Crystal record: Sn2TaNb3Ge4Sb2 (I4mm)

Sn2TaNb3Ge4Sb2 was derived from BiNb2Ge2Sb (P4mm; itself made from TiGeSb by substitution) by replacing 25% of the Nb by Ta in an ordered pattern, then replacing Bi by Sn.

The geometry is from PBEsol (VASP, 500 eV cutoff) under symmetry constraints. Values from the machine-learned potential SevenNet-l3i5 follow a separate relaxation.

Computing times, on virtual CPUs of a shared server
Method | k-points | One run
PBEsol (VASP) | 6×6×6 | 2.5 min on 6 CPUs
r2SCAN+rVV10 (VASP) | 6×6×6 | 18 min on 4 CPUs
SevenNet-l3i5 | n/a | under 1 s on 1 CPU
One run is the wall time to compute the 12-atom cell from scratch, at fixed geometry with those k-points, plus any analysis of its bands, orbitals and charges, which differs between methods.

The density of states is a broadened average over interpolated bands, and can be 20% or more from the value at the Fermi level itself.

The crystal is tetragonal (I4mm). Its primitive cell in fractional coordinates:
a, b, c = 5.208, 5.208, 9.048 Å; α, β, γ = 106.73°, 106.73°, 90°
Ge 0.2509 0.7509 0.0018
Ge 0.7509 0.2509 0.0018
Ge 0.7509 0.7509 0.0018
Ge 0.2509 0.2509 0.0018
Ta 0.3789 0.3789 0.7578
Nb 0.879 0.879 0.758
Nb 0.1213 0.6213 0.2427
Nb 0.6213 0.1213 0.2427
Sb 0.3035 0.8035 0.6071
Sb 0.8035 0.3035 0.6071
Sn 0.1942 0.1942 0.3883
Sn 0.6946 0.6946 0.3891

Property | Method and value
Formation energy (eV/atom) | PBEsol gives −0.335, SevenNet-l3i5 gives −0.254
Volume per atom (Å³) | PBEsol gives 18.68, SevenNet-l3i5 gives 19.08
Bulk modulus (GPa) | SevenNet-l3i5 gives 132
Density of states within 0.4 eV of E_F (states/eV per atom) | PBEsol gives 0.33

It has no band gap in PBEsol, and the states at the Fermi level are mainly Nb d.

At 0 K, SevenNet-l3i5 finds no imaginary vibration in a supercell of 48 atoms.